Relaxed structures: Co2HfSi2

Films of Co2HfSi2 with (100) faces were cut to different thicknesses. Each has the bulk's composition, and bare surfaces. Indices refer to the conventional cell of the ordered crystal (I4/mmm). The in-plane lattice was held at the bulk's, and all atoms relaxed.

The (100) surface of Co2HfSi2 (I4/mmm), 3.7 Å film, relaxed in PBEsol (VASP):
10
Lattice="9.5218 0 0 0 3.689 0 0 0 14.8445" pbc="T T F"
Si 1.335 1.845 6.173
Si 8.187 1.845 6.173
Co 2.476 0 6.583
Co 7.046 0 6.583
Hf 4.761 1.845 7.22
Hf 0 0 7.624
Co 2.285 1.845 8.262
Co 7.237 1.845 8.262
Si 3.426 0 8.672
Si 6.096 0 8.672

The (100) surface of Co2HfSi2 (I4/mmm), 5.5 Å film, relaxed in PBEsol (VASP):
15
Lattice="9.5218 0 0 0 3.689 0 0 0 16.689" pbc="T T F"
Si 1.208 1.845 6.345
Si 8.313 1.845 6.345
Co 2.401 0 6.529
Co 7.12 0 6.529
Hf 4.761 1.845 6.732
Hf 0 0 8.345
Si 3.563 0 8.345
Si 5.959 0 8.345
Co 2.28 1.845 8.345
Co 7.242 1.845 8.345
Hf 4.761 1.845 9.957
Co 2.401 0 10.16
Co 7.12 0 10.16
Si 1.208 1.845 10.344
Si 8.313 1.845 10.344

The (100) surface of Co2HfSi2 (I4/mmm), 5.5 Å film, relaxed in PBE (SIESTA):
15
Lattice="9.6382 0 0 0 3.7371 0 0 0 16.689" pbc="T T F"
Si 1.214 1.869 6.301
Si 8.424 1.869 6.301
Co 2.432 0 6.505
Co 7.206 0 6.505
Hf 4.819 1.869 6.726
Hf 0 0 8.345
Si 3.609 0 8.345
Si 6.029 0 8.345
Co 2.292 1.869 8.345
Co 7.347 1.869 8.345
Hf 4.819 1.869 9.963
Co 2.432 0 10.184
Co 7.206 0 10.184
Si 1.214 1.869 10.388
Si 8.424 1.869 10.388

The (100) surface of Co2HfSi2 (I4/mmm), 7.4 Å film, relaxed in PBEsol (VASP):
20
Lattice="9.5218 0 0 0 3.689 0 0 0 18.5335" pbc="T T F"
Si 1.232 1.845 6.337
Si 8.289 1.845 6.337
Co 2.435 0 6.543
Co 7.087 0 6.543
Hf 4.761 1.845 6.77
Hf 0 0 8.207
Co 2.37 1.845 8.317
Co 7.152 1.845 8.317
Si 3.599 0 8.405
Si 5.923 0 8.405
Si 1.162 1.845 10.129
Si 8.36 1.845 10.129
Co 2.391 0 10.216
Co 7.131 0 10.216
Hf 4.761 1.845 10.327
Hf 0 0 11.764
Co 2.326 1.845 11.99
Co 7.196 1.845 11.99
Si 3.529 0 12.197
Si 5.993 0 12.197

The (100) surface of Co2HfSi2 (I4/mmm), 7.4 Å film, relaxed in PBE (SIESTA):
20
Lattice="9.6382 0 0 0 3.7371 0 0 0 18.5335" pbc="T T F"
Si 1.232 1.869 6.287
Si 8.406 1.869 6.287
Co 2.463 0 6.507
Co 7.175 0 6.507
Hf 4.819 1.869 6.748
Hf 0 0 8.207
Co 2.394 1.869 8.305
Co 7.245 1.869 8.305
Si 3.648 0 8.39
Si 5.99 0 8.39
Si 1.171 1.869 10.143
Si 8.468 1.869 10.143
Co 2.425 0 10.228
Co 7.213 0 10.228
Hf 4.819 1.869 10.326
Hf 0 0 11.786
Co 2.356 1.869 12.027
Co 7.283 1.869 12.027
Si 3.587 0 12.246
Si 6.051 0 12.246
